Relaxed structures: Co2PBr

Biaxial strain was applied to Co2PBr in the (0001) plane. Positive strain is tensile. Indices refer to the conventional cell of the ordered crystal (P-6m2). The atoms and the rest of the lattice relaxed, so that the only stress is the imposed one.

Co2PBr (P-6m2), -0.5% biaxial strain in the (0001) plane, relaxed in PBE (VASP):
{"group": "P-6m2", "cell": {"a": 3.243, "c": 6.319}, "sites": [["Br", "1d", "1/3", "2/3", 0.5], ["Co", "2i", "2/3", "1/3", 0.1918], ["P", "1a", 0, 0, 0]]}

Co2PBr (P-6m2), -1% biaxial strain in the (0001) plane, relaxed in PBE (VASP):
{"group": "P-6m2", "cell": {"a": 3.227, "c": 6.341}, "sites": [["Br", "1d", "1/3", "2/3", 0.5], ["Co", "2i", "2/3", "1/3", 0.1917], ["P", "1a", 0, 0, 0]]}

Co2PBr (P-6m2), -1.5% biaxial strain in the (0001) plane, relaxed in PBE (VASP):
{"group": "P-6m2", "cell": {"a": 3.211, "c": 6.365}, "sites": [["Br", "1d", "1/3", "2/3", 0.5], ["Co", "2i", "2/3", "1/3", 0.1916], ["P", "1a", 0, 0, 0]]}

Co2PBr (P-6m2), -1.5% biaxial strain in the (0001) plane, other dimensions held, relaxed in PBE (VASP):
{"group": "P-6m2", "cell": {"a": 3.211, "c": 6.296}, "sites": [["Br", "1d", "1/3", "2/3", 0.5], ["Co", "2i", "2/3", "1/3", 0.193], ["P", "1a", 0, 0, 0]]}
